Relaxed structures: HfNbS4

A uniaxial stress strained HfNbS4 along [1-100]. Positive strain is tensile. The atoms and the rest of the lattice relaxed, so that the only stress is the imposed one.

HfNbS4 (P-3m1), +0.8% uniaxial strain along [1-100], relaxed in r2SCAN+rVV10:
{"group": "C2/m", "cell": {"a": 6.128, "b": 3.504, "c": 23.501, "beta": 90.18}, "sites": [["Hf", "4i", 0.0003, 0, 0.6266], ["Nb", "4i", 0.0001, 0, 0.8767], ["S", "4i", 0.1664, 0.5, 0.3101], ["S", "4i", 0.1666, 0.5, 0.061], ["S", "4i", 0.167, 0.5, 0.5634], ["S", "4i", 0.167, 0.5, 0.8144]]}

HfNbS4 (P-3m1), +0.8% uniaxial strain along [1-100], relaxed in rVV10:
{"group": "C2/m", "cell": {"a": 6.194, "b": 3.542, "c": 23.436, "beta": 90.17}, "sites": [["Hf", "4i", 0.0003, 0, 0.6266], ["Nb", "4i", 0.0002, 0, 0.8766], ["S", "4i", 0.1664, 0.5, 0.3093], ["S", "4i", 0.1665, 0.5, 0.0601], ["S", "4i", 0.1671, 0.5, 0.5625], ["S", "4i", 0.1671, 0.5, 0.8134]]}

HfNbS4 (P-3m1), +1.6% uniaxial strain along [1-100], relaxed in r2SCAN+rVV10:
{"group": "C2/m", "cell": {"a": 6.176, "b": 3.499, "c": 23.465, "beta": 90.34}, "sites": [["Hf", "4i", 0.0005, 0, 0.6267], ["Nb", "4i", 0.0002, 0, 0.8767], ["S", "4i", 0.1662, 0.5, 0.3102], ["S", "4i", 0.1667, 0.5, 0.0611], ["S", "4i", 0.1673, 0.5, 0.5636], ["S", "4i", 0.1674, 0.5, 0.8146]]}

HfNbS4 (P-3m1), +1.6% uniaxial strain along [1-100], relaxed in rVV10:
{"group": "C2/m", "cell": {"a": 6.243, "b": 3.537, "c": 23.395, "beta": 90.31}, "sites": [["Hf", "4i", 0.0004, 0, 0.6266], ["Nb", "4i", 0.0003, 0, 0.8767], ["S", "4i", 0.1663, 0.5, 0.3093], ["S", "4i", 0.1666, 0.5, 0.0602], ["S", "4i", 0.1674, 0.5, 0.5626], ["S", "4i", 0.1675, 0.5, 0.8135]]}

HfNbS4 (P-3m1), +2.4% uniaxial strain along [1-100], relaxed in r2SCAN+rVV10:
{"group": "C2/m", "cell": {"a": 6.225, "b": 3.494, "c": 23.428, "beta": 90.48}, "sites": [["Hf", "4i", 0.0006, 0, 0.6267], ["Nb", "4i", 0.0002, 0, 0.8768], ["S", "4i", 0.1661, 0.5, 0.3103], ["S", "4i", 0.1667, 0.5, 0.0611], ["S", "4i", 0.1677, 0.5, 0.5637], ["S", "4i", 0.1677, 0.5, 0.8147]]}

HfNbS4 (P-3m1), +2.4% uniaxial strain along [1-100], relaxed in rVV10:
{"group": "C2/m", "cell": {"a": 6.292, "b": 3.532, "c": 23.354, "beta": 90.44}, "sites": [["Hf", "4i", 0.0006, 0, 0.6266], ["Nb", "4i", 0.0003, 0, 0.8767], ["S", "4i", 0.1663, 0.5, 0.3094], ["S", "4i", 0.1666, 0.5, 0.0602], ["S", "4i", 0.1677, 0.5, 0.5627], ["S", "4i", 0.1679, 0.5, 0.8137]]}

HfNbS4 (P-3m1), +2.4% uniaxial strain along [1-100], other dimensions held, relaxed in r2SCAN+rVV10:
{"group": "C2/m", "cell": {"a": 6.225, "b": 3.51, "c": 23.532, "beta": 90.0}, "sites": [["Hf", "4i", 0.0005, 0, 0.6268], ["Nb", "4i", 0.0011, 0, 0.8769], ["S", "4i", 0.1672, 0.5, 0.0614], ["S", "4i", 0.1678, 0.5, 0.3106], ["S", "4i", 0.169, 0.5, 0.5642], ["S", "4i", 0.17, 0.5, 0.8152]]}

HfNbS4 (P-3m1), +2.4% uniaxial strain along [1-100], other dimensions held, relaxed in rVV10:
{"group": "C2/m", "cell": {"a": 6.292, "b": 3.548, "c": 23.472, "beta": 90.0}, "sites": [["Hf", "4i", 0.0011, 0, 0.6267], ["Nb", "4i", 0.0002, 0, 0.8768], ["S", "4i", 0.1672, 0.5, 0.3098], ["S", "4i", 0.168, 0.5, 0.0606], ["S", "4i", 0.1691, 0.5, 0.8142], ["S", "4i", 0.1696, 0.5, 0.5632]]}
